Ca2Pd2Sn (Immm)

Ca2Pd2Sn was derived from Ca2Pd2Cd (Immm) by replacing Cd by Sn.

We optimised the atoms and lattice with plane-wave r2SCAN in our DFT code, keeping the symmetry. For comparison we relaxed it with the hybrid HSE06 (our DFT code).

Computing times, on virtual CPUs of a shared AMD EPYC server
Method | k-points | One run
r2SCAN (our DFT code) | 10×10×10 | 1.8 min on 1 CPU
r2SCAN+D3(BJ)-ATM (our DFT code) | 10×10×10 | 2.1 min on 1 CPU
r2SCAN-L (VASP) | 10×10×10 | not given
HISS (our DFT code) | 8×8×8 | 69 s on 8 CPUs
HSE06 (our DFT code) | 8×8×8 | 67 s on 8 CPUs
One run is the wall time to compute the 5-atom cell from scratch, at fixed geometry with those k-points, plus any analysis of its bands, orbitals and charges, which differs between methods.

The plasma energy is the unscreened one, from the bands' slopes on the Fermi surface, which was sampled on a fine grid of its own, and not on the k-mesh. It is not the plasmon's energy, which is shifted by transitions between bands. Among metals that have been measured, Drude fits to optical data mostly come within 10% of such values for simple and noble metals. They are up to about 40% lower for transition metals and their compounds, and lower still for strongly correlated ones. The mean over directions is a root mean square. The resistivity is only the part that phonons cause in a perfect, ordered crystal, by the Boltzmann equation with harmonic phonons and no thermal expansion. In tests, half of 74 compounds measured 1.1 to 2 times r2SCAN's value, or 1.2 to 2.1 times PBEsol's, in part from their defects. A quarter measured more, carbides often several times as much, and a few about a third less than was computed. The mean over directions is the inverse of the mean conductivity, and is near a polycrystal's value. HSE06 tends to make a metal's bands too wide and its moments too large, so a GGA is often nearer to measurement.

data_Ca2Pd2Sn
_symmetry_space_group_name_H-M 'Immm'
_symmetry_Int_Tables_number 71
_cell_length_a 4.495
_cell_length_b 5.736
_cell_length_c 8.867
_cell_angle_alpha 90
_cell_angle_beta 90
_cell_angle_gamma 90
loop_
_atom_site_label
_atom_site_fract_x
_atom_site_fract_y
_atom_site_fract_z
Ca1 0 0 0.299
Pd1 0 0.2629 0
Sn1 0.5 0 0

At 0 K, r2SCAN finds no imaginary vibration in a supercell of 320 atoms.

Formation energy (eV/atom): r2SCAN gives −0.815, HSE06 gives −0.881
Volume per atom (Å³): r2SCAN gives 22.86, HSE06 gives 23.18
Resistivity from phonons at 300 K (mean over directions), in μΩ cm: r2SCAN gives 16.45
Drude plasma energy (mean over directions), in eV: r2SCAN gives 4.63

It has no band gap in r2SCAN. It has none in HISS or HSE06 either.